Relaxed structures: K2AgBiI6

In K2AgBiI6 at 2 GPa, every Bi atom was replaced by As, Sb or Tl. Each began in the structure of K2AgBiI6, and the atoms and the lattice relaxed at 2 GPa within its symmetry.

K2AgBiI6 (Fm-3m), at 2 GPa, relaxed in PBE (VASP):
{"group": "Fm-3m", "cell": {"a": 11.799}, "sites": [["Ag", "4b", 0, 0, 0.5], ["Bi", "4a", 0, 0, 0], ["I", "24e", 0, 0, 0.2556], ["K", "8c", 0.25, 0.25, 0.25]]}

K2AgAsI6 (Fm-3m), at 2 GPa, relaxed in PBE (VASP):
{"group": "Fm-3m", "cell": {"a": 11.415}, "sites": [["Ag", "4b", 0, 0, 0.5], ["As", "4a", 0, 0, 0], ["I", "24e", 0, 0, 0.2475], ["K", "8c", 0.25, 0.25, 0.25]]}

K2AgSbI6 (Fm-3m), at 2 GPa, relaxed in PBE (VASP):
{"group": "Fm-3m", "cell": {"a": 11.686}, "sites": [["Ag", "4b", 0, 0, 0.5], ["I", "24e", 0, 0, 0.2532], ["K", "8c", 0.25, 0.25, 0.25], ["Sb", "4a", 0, 0, 0]]}

K2AgTlI6 (Fm-3m), at 2 GPa, relaxed in PBE (VASP):
{"group": "Fm-3m", "cell": {"a": 11.671}, "sites": [["Ag", "4b", 0, 0, 0.5], ["I", "24e", 0, 0, 0.2558], ["K", "8c", 0.25, 0.25, 0.25], ["Tl", "4a", 0, 0, 0]]}
